Relaxed structures: Co7Cu3

A uniaxial stress strained Co7Cu3 along [010]. Positive strain is tensile. Indices refer to the conventional cell of the ordered crystal (Amm2). On the hexagonal axes of the simpler crystal in which Co and Cu aren't told apart, [010] is of the type <11-20>. The atoms and the rest of the lattice relaxed, so that the only stress is the imposed one.

Co7Cu3 (Amm2), -2% uniaxial strain along [010], spin-polarized, relaxed in PBEsol:
{"group": "Amm2", "cell": {"a": 4.024, "b": 2.405, "c": 21.814}, "sites": [["Co", "2a", 0, 0, 0.2662], ["Co", "2a", 0, 0, 0.466], ["Co", "2a", 0, 0, 0.6699], ["Co", "2b", 0.5, 0, 0.1364], ["Co", "2b", 0.5, 0, 0.331], ["Co", "2b", 0.5, 0, 0.7328], ["Co", "2b", 0.5, 0, 0.9305], ["Cu", "2a", 0, 0, 0.0686], ["Cu", "2a", 0, 0, 0.8663], ["Cu", "2b", 0.5, 0, 0.5325]]}

Co7Cu3 (Amm2), -1% uniaxial strain along [010], spin-polarized, relaxed in PBEsol:
{"group": "Amm2", "cell": {"a": 4.017, "b": 2.43, "c": 21.724}, "sites": [["Co", "2a", 0, 0, 0.266], ["Co", "2a", 0, 0, 0.4657], ["Co", "2a", 0, 0, 0.6696], ["Co", "2b", 0.5, 0, 0.1366], ["Co", "2b", 0.5, 0, 0.3313], ["Co", "2b", 0.5, 0, 0.733], ["Co", "2b", 0.5, 0, 0.9307], ["Cu", "2a", 0, 0, 0.0683], ["Cu", "2a", 0, 0, 0.866], ["Cu", "2b", 0.5, 0, 0.5327]]}

Co7Cu3 (Amm2), +1% uniaxial strain along [010], spin-polarized, relaxed in PBEsol:
{"group": "Amm2", "cell": {"a": 4.002, "b": 2.479, "c": 21.55}, "sites": [["Co", "2a", 0, 0, 0.2655], ["Co", "2a", 0, 0, 0.4652], ["Co", "2a", 0, 0, 0.6691], ["Co", "2b", 0.5, 0, 0.1372], ["Co", "2b", 0.5, 0, 0.332], ["Co", "2b", 0.5, 0, 0.7334], ["Co", "2b", 0.5, 0, 0.9311], ["Cu", "2a", 0, 0, 0.0677], ["Cu", "2a", 0, 0, 0.8655], ["Cu", "2b", 0.5, 0, 0.5333]]}

Co7Cu3 (Amm2), +2% uniaxial strain along [010], spin-polarized, relaxed in PBEsol:
{"group": "Amm2", "cell": {"a": 3.995, "b": 2.503, "c": 21.463}, "sites": [["Co", "2a", 0, 0, 0.2652], ["Co", "2a", 0, 0, 0.4649], ["Co", "2a", 0, 0, 0.6688], ["Co", "2b", 0.5, 0, 0.1374], ["Co", "2b", 0.5, 0, 0.3323], ["Co", "2b", 0.5, 0, 0.7337], ["Co", "2b", 0.5, 0, 0.9314], ["Cu", "2a", 0, 0, 0.0673], ["Cu", "2a", 0, 0, 0.8652], ["Cu", "2b", 0.5, 0, 0.5337]]}

Co7Cu3 (Amm2), +2% uniaxial strain along [010], other dimensions held, spin-polarized, relaxed in PBEsol:
{"group": "Amm2", "cell": {"a": 4.01, "b": 2.503, "c": 21.637}, "sites": [["Co", "2a", 0, 0, 0.2653], ["Co", "2a", 0, 0, 0.465], ["Co", "2a", 0, 0, 0.6691], ["Co", "2b", 0.5, 0, 0.1375], ["Co", "2b", 0.5, 0, 0.332], ["Co", "2b", 0.5, 0, 0.7336], ["Co", "2b", 0.5, 0, 0.9311], ["Cu", "2a", 0, 0, 0.0676], ["Cu", "2a", 0, 0, 0.8653], ["Cu", "2b", 0.5, 0, 0.5335]]}
